Computed properties of SbAs5P6 (P31m)

SbAs5P6 was modelled from AsP (P-3m1) by replacing 16.7% of the As by Sb in an ordered pattern.

Structure relaxed by r2SCAN+D3(BJ) in a DFT program. Relaxed separately: the hybrid HSE06+D3(BJ) and rVV10.

Computing times, on virtual CPUs of a shared Intel Xeon server
Method | k-points | One run
r2SCAN+D3(BJ) | 6×6×4 | 2.8 min on 1 CPU
rVV10 | 6×6×4 | 2 min on 1 CPU
r2SCAN+D4 | 6×6×4 | 2.3 min on 1 CPU
HSE06+D3(BJ) | 6×6×4 | 3.7 min on 8 CPUs
One run is the wall time to compute the 12-atom cell from scratch, at fixed geometry with those k-points, plus any analysis of its bands, orbitals and charges, which differs between methods.

The formation energy's elemental references include orthorhombic P. HSE06+D3(BJ): In tests on layered crystals, this functional made a layer's own lattice about 1% too small, and put the layers about 3% too close. HSE06+D3(BJ) tends to make a metal's bands too wide and its moments too large, so a GGA is often nearer to measurement. The density of states is a broadened average over interpolated bands, and can be 20% or more from the value at the Fermi level itself.

Trigonal, P31m (No. 157), with a = 6.032 Å, c = 9.010 Å
P 1a (0, 0, 0.327), 2b (1/3, 2/3, 0.329), 3c (0, 0.6505, 0.668)
Sb 1a (0, 0, 0.828)
As 2b (1/3, 2/3, 0.812), 3c (0, 0.6654, 0.186)

Formation energy (eV/atom): r2SCAN+D3(BJ) gives 0.092, HSE06+D3(BJ) gives 0.128, rVV10 gives 0.091
Volume per atom (Å³): r2SCAN+D3(BJ) gives 23.66, HSE06+D3(BJ) gives 20.92, rVV10 gives 24.64
Bulk modulus (GPa): rVV10 gives 28
Density of states within 0.4 eV of E_F (states/eV per atom): r2SCAN+D3(BJ) gives 0.12, HSE06+D3(BJ) gives 0.13, rVV10 gives 0.15
Shear modulus (GPa): rVV10 gives 18

It has no band gap in r2SCAN+D3(BJ), and the states at the Fermi level are mainly P p and As p. It has none in HSE06+D3(BJ) either.

At 0 K, r2SCAN+D3(BJ) finds no imaginary vibration at the zone centre. In r2SCAN+D3(BJ) it is unstable against its elements.